Relaxed structures: ZnSnN2

In ZnSnN2 at 3 GPa, every Zn atom was replaced by Mg or Cd. Each began in the structure of ZnSnN2, and the atoms and the lattice relaxed at 3 GPa within its symmetry.

ZnSnN2 (R3m), at 3 GPa, relaxed in PBEsol (GPAW):
{"group": "R3m", "cell": {"a": 3.356, "c": 16.221}, "sites": [["N", "3a", 0, 0, 0.3713], ["N", "3a", 0, 0, 0.8781], ["Sn", "3a", 0, 0, 0.4951], ["Zn", "3a", 0, 0, 0.0055]]}

MgSnN2 (R3m), at 3 GPa, relaxed in PBEsol (GPAW):
{"group": "R3m", "cell": {"a": 3.375, "c": 16.668}, "sites": [["Mg", "3a", 0, 0, 0.0042], ["N", "3a", 0, 0, 0.3749], ["N", "3a", 0, 0, 0.8772], ["Sn", "3a", 0, 0, 0.4937]]}

CdSnN2 (R3m), at 3 GPa, relaxed in PBEsol (GPAW):
{"group": "R3m", "cell": {"a": 3.482, "c": 17.396}, "sites": [["Cd", "3a", 0, 0, 0.002], ["N", "3a", 0, 0, 0.3813], ["N", "3a", 0, 0, 0.8714], ["Sn", "3a", 0, 0, 0.4953]]}
